BaNiAuAl2 (P4/nmm)

The starting structure is that of EuAu2Al2 (P4/nmm), with the Au on one of its sites replaced by Ni, and Eu replaced by Ba.

VASP relaxed the atoms and the lattice in PBE, with PBE PAW potentials (Al, Ni_pv, Ba_sv_GW, Au), a 520 eV cutoff, Gaussian smearing of 0.1 eV and 6×6×3 k-points along the computed cell's own vectors. The spins are collinear and spin–orbit coupling is left out, so no moment has an orbital part. An atom's moment is the part within a sphere round it, so the atoms' moments needn't add up to the cell's.

Computing times, on virtual CPUs of a shared Intel Xeon server
Method | k-points | Work | Runs | Total CPU time
PBE (VASP) | 6×6×3 | 1 cell of 10 atoms, relaxed | 10 | 2.5 h
A total includes any relaxation, mostly from another method's geometry, and further runs for band edges, spin states, other properties or references, whose cells and meshes can differ.

The PBE formation energy is against the pure elements, each relaxed by the same method, and has no fitted corrections. In a test on known compounds, such values lay typically 0.05 eV per atom from measured enthalpies, and over 0.18 in one case of ten. It doesn't show whether the crystal is stable against other compounds.

The crystal is tetragonal, P4/nmm (No. 129, origin choice 1), with a = 4.577 Å, c = 10.152 Å. These and the sites are of the conventional cell, and the computed one has 10 atoms.

Element | Site | Position | Spin moment in PBE (μB)
Al | 2c | 0, 1/2, 0.1359 | 0.00
Al | 2b | 0, 0, 1/2 | 0.00
Ni | 2c | 0, 1/2, 0.3894 | 0.00
Ba | 2c | 1/2, 0, 0.2544 | 0.00
Au | 2a | 0, 0, 0 | 0.00

Net spin moment of the 10-atom cell: PBE gives 0.00 μB
Formation energy: PBE gives −0.392 eV/atom
Volume: PBE gives 21.27 Å³ per atom

In PBE the state given has no atom with a moment of 0.1 μB or more, and no gap or one of under 0.1 eV. Its spins started with sizes of 1.5 μB on Ni. The crystal was first relaxed from a start with parallel spins, and two other patterns of signs were then tried at that geometry. Both ended with much the same moments as the first. An order that wasn't tried may lie lower. The relaxation kept the symmetry of the atoms and their starting spins. Any distortions of under 0.02 Å were then averaged out.